Relaxed structures: TiWN2

One point defect at a time was put into TiWN2: Ti vacancy (site 1 of 2); W-on-Ti antisite (site 2 of 2). The perfect cell has 24 atoms. Its lattice was held, and the atoms relaxed.

TiWN2 (Cm), relaxed in PBE (VASP):
{"group": "Cm", "cell": {"a": 7.489, "b": 2.878, "c": 7.482, "beta": 96.81}, "sites": [["N", "2a", 0.0809, 0.5, 0.0821], ["N", "2a", 0.086, 0, 0.588], ["N", "2a", 0.3322, 0.5, 0.8342], ["N", "2a", 0.3355, 0, 0.3295], ["Ti", "2a", 0.1235, 0.5, 0.3791], ["Ti", "2a", 0.3779, 0, 0.6225], ["W", "2a", 0.1252, 0, 0.8702], ["W", "2a", 0.372, 0.5, 0.1278]]}

A neutral Ti vacancy (site 1 of 2) in TiWN2 (Cm), 24-atom cell, relaxed in PBE (VASP):
23
Lattice="-3.744 -4.3164 -0.0665 -3.744 4.3164 -0.0665 1.0194 0 -7.4121" pbc="T T T"
W -3.793 -1.452 -6.546
W -0.042 0 -6.46
W -3.793 1.452 -6.546
N -5.378 0 -6.308
N -1.632 -1.429 -6.22
N -1.632 1.429 -6.22
Ti -2.183 -2.869 -4.643
Ti -2.183 2.869 -4.643
N -3.784 -1.525 -4.504
Ti -2.319 0 -4.549
N -3.784 1.525 -4.504
N -0.005 0 -4.348
Ti -4.292 -2.818 -2.891
Ti -4.292 2.818 -2.891
N -2.247 -2.798 -2.492
N -2.059 0 -2.452
N -2.247 2.798 -2.492
W -6.35 0 -1.123
W -2.661 -1.419 -1.001
W -2.661 1.419 -1.001
N -4.251 -2.871 -0.688
N -4.27 0 -0.668
N -4.251 2.871 -0.688

A neutral W-on-Ti antisite (site 2 of 2) in TiWN2 (Cm), 24-atom cell, relaxed in PBE (VASP):
24
Lattice="-3.744 -4.3164 -0.0665 -3.744 4.3164 -0.0665 1.0194 0 -7.4121" pbc="T T T"
W -3.793 -1.436 -6.542
W -0.03 0 -6.486
W -3.793 1.436 -6.542
N -5.386 0 -6.276
N -1.637 -1.451 -6.212
N -1.637 1.451 -6.212
Ti -2.197 -2.876 -4.666
W -2.19 0 -4.667
Ti -2.197 2.876 -4.666
N -3.774 -1.433 -4.426
N -0.053 0 -4.355
N -3.774 1.433 -4.426
Ti -4.281 -2.877 -2.88
Ti -4.3 0 -2.877
Ti -4.281 2.877 -2.88
N -2.182 -2.88 -2.493
N -2.169 0 -2.514
N -2.182 2.88 -2.493
W -6.405 0 -1.064
W -2.66 -1.439 -0.999
W -2.66 1.439 -0.999
N -4.271 -2.874 -0.697
N -4.266 0 -0.7
N -4.271 2.874 -0.697
